Computed properties of Cd4SnSe4Te (R3m)

The starting structure is that of Pb4SnS4Te (R3m), with S replaced by Se and Pb replaced by Cd.

Method
We optimised the atoms and lattice with plane-wave PBE in VASP, keeping the symmetry. For comparison we relaxed it with the machine-learned potential PET-OMat-S.

Computing times, on virtual CPUs of a shared server
Method | k-points | One run
PBE (VASP) | 9×9×9 | 5.4 min on 2 CPUs
r2SCAN (VASP) | 9×9×9 | 8.6 min on 12 CPUs
PET-OMat-S | n/a | under 1 s on 1 CPU
One run is the wall time to compute the 10-atom cell from scratch, at fixed geometry with those k-points, plus any analysis of its bands, orbitals and charges, which differs between methods.

A machine-learned potential finds that this structure, once disturbed, distorts and gains at least 27 meV per atom. The density of states is a broadened average over interpolated bands, and can be 20% or more from the value at the Fermi level itself.

Structure
Trigonal, R3m (No. 160, hexagonal axes), with a = 4.152 Å, c = 50.924 Å
Se 3a (0, 0, 0.7027), 3a (0, 0, 0.1006), 3a (0, 0, 0.4985), 3a (0, 0, 0.8951)
Cd 3a (0, 0, 0.0061), 3a (0, 0, 0.4030), 3a (0, 0, 0.7994), 3a (0, 0, 0.1961)
Sn 3a (0, 0, 0.5967)
Te 3a (0, 0, 0.3018)

Properties
Property | PBE | PET-OMat-S
Formation energy (eV/atom) | −0.433 | −0.429
Volume per atom (Å³) | 25.34 | 25.45
Density of states at E_F (states/eV per atom) | 0.14 | n/a

It has no band gap in PBE.

Stability
At 0 K, PET-OMat-S finds it unstable, with imaginary vibration at the zone centre (down to 30i cm⁻¹).